Relaxed structures: Sr3Ge2O7

In Sr3Ge2O7, every Ge atom was replaced by Ti, Zr or Pb. Each began in the structure of Sr3Ge2O7, and the atoms and the lattice relaxed within its symmetry.

Sr3Ge2O7 (I4/mmm), relaxed in HSE06 (VASP):
{"group": "I4/mmm", "cell": {"a": 3.821, "c": 19.933}, "sites": [["Ge", "4e", 0, 0, 0.0959], ["O", "2a", 0, 0, 0], ["O", "4e", 0, 0, 0.1903], ["O", "8g", 0, 0.5, 0.0947], ["Sr", "2b", 0, 0, 0.5], ["Sr", "4e", 0, 0, 0.3163]]}

Sr3Zr2O7 (I4/mmm), unstable to distortion according to a learned potential, relaxed in HSE06 (VASP):
{"group": "I4/mmm", "cell": {"a": 4.133, "c": 20.939}, "sites": [["O", "2a", 0, 0, 0], ["O", "4e", 0, 0, 0.199], ["O", "8g", 0, 0.5, 0.0983], ["Sr", "2b", 0, 0, 0.5], ["Sr", "4e", 0, 0, 0.3135], ["Zr", "4e", 0, 0, 0.1]]}

Sr3Pb2O7 (I4/mmm), unstable to distortion according to a learned potential, relaxed in PBEsol (Quantum ESPRESSO):
{"group": "I4/mmm", "cell": {"a": 4.24, "c": 20.825}, "sites": [["O", "2a", 0, 0, 0], ["O", "4e", 0, 0, 0.2036], ["O", "8g", 0, 0.5, 0.0991], ["Pb", "4e", 0, 0, 0.102], ["Sr", "2b", 0, 0, 0.5], ["Sr", "4e", 0, 0, 0.3157]]}

Sr3Pb2O7 (I4/mmm), unstable to distortion according to a learned potential, relaxed in r2SCAN (VASP):
{"group": "I4/mmm", "cell": {"a": 4.251, "c": 20.995}, "sites": [["O", "2a", 0, 0, 0], ["O", "4e", 0, 0, 0.2027], ["O", "8g", 0, 0.5, 0.0988], ["Pb", "4e", 0, 0, 0.1015], ["Sr", "2b", 0, 0, 0.5], ["Sr", "4e", 0, 0, 0.3156]]}

Sr3Ti2O7 (I4/mmm), held on the lattice of Sr3Ge2O7, relaxed in HSE06 (VASP):
{"group": "I4/mmm", "cell": {"a": 3.822, "c": 19.936}, "sites": [["O", "2a", 0, 0, 0], ["O", "4e", 0, 0, 0.1945], ["O", "8g", 0, 0.5, 0.0962], ["Sr", "2b", 0, 0, 0.5], ["Sr", "4e", 0, 0, 0.3149], ["Ti", "4e", 0, 0, 0.0978]]}

Sr3Ti2O7 (I4/mmm), held on the lattice of Sr3Ge2O7, relaxed in PBEsol (Quantum ESPRESSO):
{"group": "I4/mmm", "cell": {"a": 3.824, "c": 19.855}, "sites": [["O", "2a", 0, 0, 0], ["O", "4e", 0, 0, 0.1955], ["O", "8g", 0, 0.5, 0.0963], ["Sr", "2b", 0, 0, 0.5], ["Sr", "4e", 0, 0, 0.3153], ["Ti", "4e", 0, 0, 0.0981]]}

Sr3Ti2O7 (I4/mmm), held on the lattice of Sr3Ge2O7, relaxed in r2SCAN (VASP):
{"group": "I4/mmm", "cell": {"a": 3.829, "c": 19.98}, "sites": [["O", "2a", 0, 0, 0], ["O", "4e", 0, 0, 0.195], ["O", "8g", 0, 0.5, 0.0961], ["Sr", "2b", 0, 0, 0.5], ["Sr", "4e", 0, 0, 0.315], ["Ti", "4e", 0, 0, 0.0979]]}
